Relaxed structures: NiMoO4

In NiMoO4, one Ni atom in 4 was replaced by Be, Zr or Rh. All runs used one cell of 24 atoms, in which the atoms and the lattice relaxed.

Be substituting for Ni in NiMoO4 (P2/c), 1 in 4, spin-polarized, not the ground state, relaxed in r2SCAN:
24
Lattice="-4.4592 0.0301 -4.7799 4.6734 -0.0171 -4.8607 -4.5368 -5.7058 0.0484" pbc="T T T"
Mo -1.944 -3.956 -8.442
Ni 0.192 -0.859 -8.366
O -3.335 -4.865 -7.596
O -3.287 -2.344 -7.388
O -1.071 -3.498 -6.868
O -1.022 -0.802 -6.831
Be -4.031 -3.677 -6.687
Mo -2.133 -1.768 -5.932
O 1.44 -3.553 -5.191
O -3.21 -3.525 -5.191
O 1.22 -0.845 -5.183
O -3.348 -0.68 -5.172
O -5.716 -2.285 -4.372
O -1.168 -2.283 -4.443
O -1.033 -5.038 -4.349
O -5.613 -5.185 -4.208
Mo -2.237 -3.953 -3.614
Ni 0.068 -0.953 -3.563
O -3.392 -5.043 -2.802
O -3.243 -2.271 -2.72
O -1.152 -3.536 -2.106
O -1.08 -0.747 -1.88
Ni -4.521 -4.846 -1.127
Mo -2.322 -1.838 -1.147

Be substituting for Ni in NiMoO4 (P2/c), 1 in 4, spin-polarized, not the ground state, relaxed in PBEsol:
24
Lattice="-4.4307 0.0294 -4.782 4.6204 0.0017 -4.8413 -4.5081 -5.6574 0.0482" pbc="T T T"
Mo -1.961 -3.887 -8.427
Ni 0.166 -0.814 -8.36
O -3.34 -4.828 -7.583
O -3.277 -2.315 -7.399
O -1.079 -3.459 -6.829
O -1.008 -0.779 -6.842
Be -4.024 -3.637 -6.674
Mo -2.109 -1.756 -5.928
O -3.207 -3.489 -5.193
O 1.396 -3.513 -5.184
O -3.345 -0.669 -5.168
O 1.184 -0.828 -5.142
O -5.665 -2.262 -4.37
O -1.157 -2.25 -4.417
O -1.025 -4.984 -4.34
O -5.575 -5.153 -4.197
Mo -2.249 -3.891 -3.606
Ni 0.059 -0.925 -3.552
O -3.398 -5.002 -2.784
O -3.24 -2.235 -2.739
O -1.17 -3.493 -2.08
O -1.062 -0.728 -1.886
Mo -2.304 -1.833 -1.151
Ni -4.496 -4.822 -1.124

Be substituting for Ni in NiMoO4 (P2/c), 1 in 4, spin-polarized, not the ground state, relaxed in r2SCAN+rVV10:
24
Lattice="-4.4403 0.0283 -4.7651 4.6565 -0.011 -4.8484 -4.5238 -5.679 0.0521" pbc="T T T"
Mo -1.939 -3.933 -8.419
Ni 0.195 -0.848 -8.343
O -3.32 -4.85 -7.567
O -3.272 -2.333 -7.37
O -1.063 -3.472 -6.843
O -1.01 -0.78 -6.809
Be -4.018 -3.665 -6.657
Mo -2.115 -1.756 -5.916
O -3.208 -3.512 -5.172
O 1.422 -3.524 -5.173
O 1.212 -0.821 -5.173
O -3.336 -0.677 -5.154
O -5.691 -2.27 -4.356
O -1.156 -2.276 -4.426
O -1.028 -5.017 -4.335
O -5.589 -5.16 -4.208
Mo -2.237 -3.935 -3.6
Ni 0.071 -0.947 -3.556
O -3.385 -5.028 -2.784
O -3.238 -2.264 -2.715
O -1.154 -3.52 -2.087
O -1.075 -0.737 -1.884
Ni -4.509 -4.824 -1.119
Mo -2.312 -1.825 -1.144

Zr substituting for Ni in NiMoO4 (P2/c), 1 in 4, spin-polarized, not the ground state, relaxed in r2SCAN:
24
Lattice="-4.7203 0 -5.0315 4.6518 0 -4.8471 -4.6861 -5.6441 -0.0922" pbc="T T T"
Mo -2.403 -3.788 -8.69
Ni -0.067 -0.904 -8.714
O -3.637 -5.025 -7.982
O -3.428 -2.253 -7.756
O -1.382 -3.446 -7.102
O -1.142 -0.65 -6.992
Zr -4.729 -4.572 -6.266
Mo -2.321 -1.788 -6.212
O -3.584 -0.712 -5.52
O 1.057 -0.65 -5.356
O -3.433 -3.408 -5.284
O 1.296 -3.446 -5.246
O -6.03 -2.253 -4.777
O -1.355 -2.208 -4.676
O -5.821 -5.025 -4.551
O -1.145 -4.977 -4.495
Mo -2.369 -3.87 -3.751
Ni -0.019 -0.904 -3.634
O -3.593 -4.977 -3.006
O -3.383 -2.208 -2.825
O -1.304 -3.408 -2.217
O -1.153 -0.712 -1.981
Ni -4.695 -4.755 -1.327
Mo -2.417 -1.788 -1.29

Zr substituting for Ni in NiMoO4 (P2/c), 1 in 4, spin-polarized, not the ground state, relaxed in PBEsol:
24
Lattice="-4.6543 0 -5.0002 4.6149 0 -4.8433 -4.6346 -5.6182 -0.0784" pbc="T T T"
Mo -2.352 -3.726 -8.652
Ni -0.025 -0.886 -8.689
O -3.554 -4.976 -7.946
O -3.391 -2.215 -7.76
O -1.337 -3.457 -7.053
O -1.102 -0.677 -6.987
Zr -4.659 -4.634 -6.231
Mo -2.291 -1.805 -6.184
O -3.542 -0.715 -5.482
O 1.288 -3.457 -5.252
O -3.383 -3.405 -5.287
O 1.053 -0.677 -5.317
O -5.928 -2.215 -4.701
O -1.32 -2.179 -4.619
O -5.764 -4.976 -4.515
O -1.126 -4.922 -4.49
Mo -2.332 -3.824 -3.731
Ni -0.024 -0.886 -3.615
O -3.539 -4.922 -2.971
O -3.344 -2.179 -2.842
O -1.281 -3.405 -2.174
O -1.122 -0.715 -1.979
Ni -4.64 -4.76 -1.309
Mo -2.374 -1.805 -1.277

Zr substituting for Ni in NiMoO4 (P2/c), 1 in 4, spin-polarized, not the ground state, relaxed in r2SCAN+rVV10:
24
Lattice="-4.7021 0 -5.0174 4.6367 0 -4.8361 -4.6694 -5.6196 -0.0906" pbc="T T T"
Mo -2.392 -3.774 -8.667
Ni -0.064 -0.907 -8.694
O -3.62 -5.014 -7.959
O -3.421 -2.25 -7.735
O -1.37 -3.43 -7.079
O -1.136 -0.639 -6.981
Zr -4.71 -4.546 -6.249
Mo -2.306 -1.779 -6.192
O -3.57 -0.702 -5.505
O -3.42 -3.383 -5.266
O 1.054 -0.639 -5.335
O 1.288 -3.43 -5.238
O -5.999 -2.25 -4.763
O -1.337 -2.197 -4.66
O -5.801 -5.014 -4.54
O -1.137 -4.96 -4.488
Mo -2.359 -3.858 -3.74
Ni -0.017 -0.907 -3.622
O -3.582 -4.96 -2.993
O -3.381 -2.197 -2.821
O -1.299 -3.383 -2.215
O -1.148 -0.702 -1.975
Ni -4.678 -4.734 -1.322
Mo -2.413 -1.779 -1.288

Rh substituting for Ni in NiMoO4 (P2/c), 1 in 4, spin-polarized, not the ground state, relaxed in r2SCAN:
24
Lattice="-4.5101 0 -4.9097 4.6177 0 -4.8901 -4.5639 -5.6591 -0.0098" pbc="T T T"
Mo -2.188 -3.83 -8.58
Ni 0.1 -0.899 -8.597
O -3.394 -4.974 -7.817
O -3.216 -2.221 -7.691
O -1.191 -3.445 -7.016
O -1.021 -0.685 -6.923
Rh -4.497 -4.833 -6.135
Mo -2.228 -1.802 -6.124
O -3.413 -0.68 -5.375
O -3.262 -3.445 -5.253
O 1.156 -0.685 -5.326
O 1.325 -3.445 -5.234
O -5.778 -2.221 -4.578
O -1.233 -2.205 -4.57
O -5.599 -4.974 -4.453
O -1.05 -4.957 -4.445
Mo -2.242 -3.862 -3.68
Ni 0.034 -0.899 -3.653
O -3.433 -4.957 -2.914
O -3.25 -2.205 -2.79
O -1.221 -3.445 -2.107
O -1.07 -0.68 -1.984
Ni -4.55 -4.759 -1.235
Mo -2.255 -1.802 -1.236

Rh substituting for Ni in NiMoO4 (P2/c), 1 in 4, spin-polarized, not the ground state, relaxed in PBEsol:
24
Lattice="-4.4567 0 -4.9174 4.5472 0 -4.8832 -4.502 -5.6057 -0.0171" pbc="T T T"
Mo -2.172 -3.767 -8.584
Ni 0.09 -0.866 -8.603
O -3.37 -4.921 -7.805
O -3.203 -2.185 -7.719
O -1.171 -3.429 -7.003
O -0.999 -0.675 -6.937
Rh -4.445 -4.802 -6.142
Mo -2.208 -1.813 -6.135
O -3.385 -0.673 -5.375
O -3.241 -3.426 -5.286
O 1.113 -0.675 -5.314
O 1.284 -3.429 -5.248
O -5.688 -2.185 -4.565
O -1.219 -2.174 -4.556
O -5.521 -4.921 -4.479
O -1.024 -4.916 -4.448
Mo -2.217 -3.799 -3.684
Ni 0.023 -0.866 -3.648
O -3.41 -4.916 -2.92
O -3.216 -2.174 -2.812
O -1.194 -3.426 -2.082
O -1.049 -0.673 -1.992
Ni -4.491 -4.741 -1.242
Mo -2.226 -1.813 -1.233

Rh substituting for Ni in NiMoO4 (P2/c), 1 in 4, spin-polarized, not the ground state, relaxed in r2SCAN+rVV10:
24
Lattice="-4.4839 0 -4.8946 4.5997 0 -4.883 -4.5418 -5.6423 -0.0058" pbc="T T T"
Mo -2.17 -3.817 -8.558
Ni 0.108 -0.896 -8.579
O -3.372 -4.965 -7.795
O -3.201 -2.217 -7.673
O -1.173 -3.432 -6.995
O -1.009 -0.68 -6.913
Rh -4.469 -4.819 -6.117
Mo -2.211 -1.797 -6.107
O -3.391 -0.672 -5.357
O 1.154 -0.68 -5.309
O -3.248 -3.43 -5.239
O 1.317 -3.432 -5.227
O -5.738 -2.217 -4.561
O -1.215 -2.201 -4.555
O -5.567 -4.965 -4.439
O -1.041 -4.948 -4.439
Mo -2.227 -3.85 -3.669
Ni 0.037 -0.896 -3.643
O -3.414 -4.948 -2.9
O -3.24 -2.201 -2.784
O -1.207 -3.43 -2.1
O -1.064 -0.672 -1.982
Ni -4.527 -4.745 -1.228
Mo -2.244 -1.797 -1.232
